Crystal record: MnSc2FeO6 (R-3)

This crystal was modelled from TiBi2FeO6 (P-1; itself made from LaFeO3 by substitution) by replacing Ti by Mn, then replacing Bi by Sc.

We optimised the atoms and lattice with plane-wave r2SCAN in VASP, keeping the symmetry. For comparison we relaxed it with PBEsol (VASP) and the machine-learned potential CHGNet 0.3.0.

Computing times, on virtual CPUs of a shared Intel Xeon server
Method | k-points | One run
r2SCAN (VASP) | 8×8×8 | 4 min on 12 CPUs
PBEsol (VASP) | 8×8×8 | 2.4 min on 8 CPUs
LAK (VASP) | 8×8×8 | 8 min on 6 CPUs
CHGNet 0.3.0 | n/a | under 1 s on 1 CPU
One run is the wall time to compute the 10-atom cell from scratch, at fixed geometry with those k-points, plus any analysis of its bands, orbitals and charges, which differs between methods.

A machine-learned potential finds that this structure, once disturbed, distorts and gains at least 20 meV per atom. r2SCAN often misses the gap of magnetic compounds like this one. The formation energy's elemental references include antiferromagnetic fcc Mn. The density of states is a broadened average over interpolated bands, and can be 20% or more from the value at the Fermi level itself. Bulk MnSc2FeO6 was computed with parallel spins. At its relaxed geometry under PBEsol, one antiparallel start ends about 25 meV per magnetic atom lower, so the moment, gap and stability given are not the ground state's.

Formation energy (eV/atom): r2SCAN gives −2.748, PBEsol gives −2.493
Spin moment per atom (μB): r2SCAN gives 0.70, PBEsol gives 0.70
Volume per atom (Å³): r2SCAN gives 10.68, PBEsol gives 10.50, CHGNet 0.3.0 gives 11.37
Density of states within 0.4 eV of E_F (states/eV per atom): r2SCAN gives 0.39, PBEsol gives 0.41

It has no band gap in r2SCAN, and the states at the Fermi level are mainly Fe d and Mn d.

At 0 K, CHGNet 0.3.0 finds it unstable, with imaginary vibration at the zone centre (down to 97i cm⁻¹).

data_MnSc2FeO6
_symmetry_space_group_name_H-M 'R-3'
_symmetry_Int_Tables_number 148
_cell_length_a 5.275
_cell_length_b 5.275
_cell_length_c 13.302
_cell_angle_alpha 90
_cell_angle_beta 90
_cell_angle_gamma 120
loop_
_atom_site_label
_atom_site_fract_x
_atom_site_fract_y
_atom_site_fract_z
O1 0.0306 0.3957 0.2545
Mn1 0 0 0.5
Fe1 0 0 0
Sc1 0 0 0.2875